Relaxed structures: ScCo2Sn

In ScCo2Sn, every Sn atom was replaced by Al, Zr, Hf or Pb. Each began in the structure of ScCo2Sn, and the atoms and the lattice relaxed within its symmetry.

ScCo2Sn (Fm-3m), spin-polarized, relaxed in HSE06 (our DFT code) (doubtful):
{"group": "Fm-3m", "cell": {"a": 6.381}, "sites": [["Co", "8c", 0.25, 0.25, 0.25], ["Sc", "4a", 0, 0, 0], ["Sn", "4b", 0, 0, 0.5]]}

ScCo2Sn (Fm-3m), spin-polarized, relaxed in HSE03 (our DFT code) (doubtful):
{"group": "Fm-3m", "cell": {"a": 6.382}, "sites": [["Co", "8c", 0.25, 0.25, 0.25], ["Sc", "4a", 0, 0, 0], ["Sn", "4b", 0, 0, 0.5]]}

ScCo2Al (Fm-3m), relaxed in PBEsol (our DFT code):
{"group": "Fm-3m", "cell": {"a": 5.892}, "sites": [["Al", "4b", 0, 0, 0.5], ["Co", "8c", 0.25, 0.25, 0.25], ["Sc", "4a", 0, 0, 0]]}

ScCo2Al (Fm-3m), relaxed in r2SCAN (VASP):
{"group": "Fm-3m", "cell": {"a": 5.924}, "sites": [["Al", "4b", 0, 0, 0.5], ["Co", "8c", 0.25, 0.25, 0.25], ["Sc", "4a", 0, 0, 0]]}

ScCo2Al (Fm-3m), relaxed in HSE06 (our DFT code) (doubtful: the run may have ended in a false, metastable or unconverged electronic or spin state):
{"group": "Fm-3m", "cell": {"a": 5.906}, "sites": [["Al", "4b", 0, 0, 0.5], ["Co", "8c", 0.25, 0.25, 0.25], ["Sc", "4a", 0, 0, 0]]}

ScCo2Al (Fm-3m), relaxed in HSE03 (our DFT code) (doubtful: the run may have ended in a false, metastable or unconverged electronic or spin state):
{"group": "Fm-3m", "cell": {"a": 5.91}, "sites": [["Al", "4b", 0, 0, 0.5], ["Co", "8c", 0.25, 0.25, 0.25], ["Sc", "4a", 0, 0, 0]]}

ScCo2Zr (Fm-3m), spin-polarized, relaxed in HSE03 (our DFT code):
{"group": "Fm-3m", "cell": {"a": 6.429}, "sites": [["Co", "8c", 0.25, 0.25, 0.25], ["Sc", "4a", 0, 0, 0], ["Zr", "4b", 0, 0, 0.5]]}

ScCo2Hf (Fm-3m), spin-polarized, relaxed in PBEsol (our DFT code):
{"group": "Fm-3m", "cell": {"a": 6.198}, "sites": [["Co", "8c", 0.25, 0.25, 0.25], ["Hf", "4b", 0, 0, 0.5], ["Sc", "4a", 0, 0, 0]]}

ScCo2Hf (Fm-3m), spin-polarized, relaxed in r2SCAN (VASP):
{"group": "Fm-3m", "cell": {"a": 6.29}, "sites": [["Co", "8c", 0.25, 0.25, 0.25], ["Hf", "4b", 0, 0, 0.5], ["Sc", "4a", 0, 0, 0]]}

ScCo2Hf (Fm-3m), spin-polarized, relaxed in HSE06 (our DFT code):
{"group": "Fm-3m", "cell": {"a": 6.384}, "sites": [["Co", "8c", 0.25, 0.25, 0.25], ["Hf", "4b", 0, 0, 0.5], ["Sc", "4a", 0, 0, 0]]}

ScCo2Hf (Fm-3m), spin-polarized, relaxed in HSE03 (our DFT code):
{"group": "Fm-3m", "cell": {"a": 6.386}, "sites": [["Co", "8c", 0.25, 0.25, 0.25], ["Hf", "4b", 0, 0, 0.5], ["Sc", "4a", 0, 0, 0]]}

ScCo2Pb (Fm-3m), spin-polarized, relaxed in LDA (VASP):
{"group": "Fm-3m", "cell": {"a": 6.147}, "sites": [["Co", "8c", 0.25, 0.25, 0.25], ["Pb", "4b", 0, 0, 0.5], ["Sc", "4a", 0, 0, 0]]}

ScCo2Pb (Fm-3m), spin-polarized, relaxed in HSE06 (our DFT code) (doubtful):
{"group": "Fm-3m", "cell": {"a": 6.497}, "sites": [["Co", "8c", 0.25, 0.25, 0.25], ["Pb", "4b", 0, 0, 0.5], ["Sc", "4a", 0, 0, 0]]}

ScCo2Pb (Fm-3m), spin-polarized, relaxed in HSE03 (our DFT code) (doubtful):
{"group": "Fm-3m", "cell": {"a": 6.502}, "sites": [["Co", "8c", 0.25, 0.25, 0.25], ["Pb", "4b", 0, 0, 0.5], ["Sc", "4a", 0, 0, 0]]}

ScCo2Al (Fm-3m), held on the lattice of ScCo2Sn, spin-polarized, relaxed in PBEsol (our DFT code):
{"group": "Fm-3m", "cell": {"a": 6.117}, "sites": [["Al", "4b", 0, 0, 0.5], ["Co", "8c", 0.25, 0.25, 0.25], ["Sc", "4a", 0, 0, 0]]}

ScCo2Al (Fm-3m), held on the lattice of ScCo2Sn, spin-polarized, relaxed in r2SCAN (VASP):
{"group": "Fm-3m", "cell": {"a": 6.186}, "sites": [["Al", "4b", 0, 0, 0.5], ["Co", "8c", 0.25, 0.25, 0.25], ["Sc", "4a", 0, 0, 0]]}

ScCo2Al (Fm-3m), held on the lattice of ScCo2Sn, spin-polarized, relaxed in HSE06 (our DFT code) (doubtful):
{"group": "Fm-3m", "cell": {"a": 6.381}, "sites": [["Al", "4b", 0, 0, 0.5], ["Co", "8c", 0.25, 0.25, 0.25], ["Sc", "4a", 0, 0, 0]]}

ScCo2Al (Fm-3m), held on the lattice of ScCo2Sn, spin-polarized, relaxed in HSE03 (our DFT code) (doubtful):
{"group": "Fm-3m", "cell": {"a": 6.382}, "sites": [["Al", "4b", 0, 0, 0.5], ["Co", "8c", 0.25, 0.25, 0.25], ["Sc", "4a", 0, 0, 0]]}
